Relaxed structures: Cd2PCl

Films of Cd2PCl with (11-20) faces were cut to different thicknesses. Each has the bulk's composition, and bare surfaces. Indices refer to the conventional cell of the ordered crystal (R3m). The in-plane lattice was held at the bulk's, and all atoms relaxed.

The (11-20) surface of Cd2PCl (R3m), 4.3 Å film, relaxed in r2SCAN:
8
Lattice="7.3676 0.0212 0 -2.5535 7.0337 0 0 0 15.1552" pbc="T T F"
P -1.384 6.008 6.026
Cd 0.716 6.902 6.853
Cl 3.938 2.373 6.993
Cd -1.083 4.087 7.526
Cd 0.194 0.57 7.629
Cl 2.661 5.889 8.163
Cd 1.993 3.385 8.303
P -0.107 2.491 9.129

The (11-20) surface of Cd2PCl (R3m), 6.5 Å film, relaxed in r2SCAN:
12
Lattice="7.3676 0.0212 0 -2.5535 7.0337 0 0 0 17.3105" pbc="T T F"
P -1.65 6.029 6.215
Cd 2.881 0.285 6.692
Cl 3.989 2.498 6.77
Cd -0.737 3.934 7.05
P 0.218 2.319 8.655
Cd 2.397 3.478 8.655
Cl 2.317 6.078 8.655
Cd -2.228 6.673 8.655
Cd -0.737 3.934 10.26
Cl 3.989 2.498 10.54
Cd 2.881 0.285 10.618
P -1.65 6.029 11.095

The (11-20) surface of Cd2PCl (R3m), 8.6 Å film, relaxed in r2SCAN:
16
Lattice="7.3676 0.0212 0 -2.5535 7.0337 0 0 0 19.4657" pbc="T T F"
P -1.492 6.112 6.033
Cd 3.128 0.112 6.747
Cl 3.913 2.5 7.063
Cd -0.907 4.101 7.273
Cd 0.362 0.023 8.313
Cl 2.419 6.041 8.548
Cd 2.175 3.312 8.771
P -0.117 2.47 8.907
P -1.394 5.986 10.559
Cd 0.898 6.829 10.695
Cl 3.696 2.524 10.917
Cd -0.915 3.54 11.153
Cd 0.369 0.584 12.192
Cl 2.636 6.016 12.403
Cd 1.851 3.629 12.719
P -0.215 2.595 13.433

The (11-20) surface of Cd2PCl (R3m), 10.8 Å film, relaxed in r2SCAN:
20
Lattice="7.3676 0.0212 0 -2.5535 7.0337 0 0 0 21.621" pbc="T T F"
P -1.731 6.094 6.132
Cd 2.634 0.567 6.494
Cl 3.968 2.566 6.907
Cd -0.724 4.145 7.155
Cd -2.23 6.876 8.551
P 0.089 2.426 8.664
Cd 2.338 3.379 8.812
Cl 2.43 5.998 8.849
Cl 3.868 2.434 10.81
Cd -0.701 3.538 10.81
P -1.495 5.956 10.81
Cd 0.823 6.747 10.81
Cd 2.338 3.379 12.809
Cl 2.43 5.998 12.772
P 0.089 2.426 12.957
Cd -2.23 6.876 13.07
Cd -0.724 4.145 14.466
Cl 3.968 2.566 14.714
Cd 2.634 0.567 15.127
P -1.731 6.094 15.489
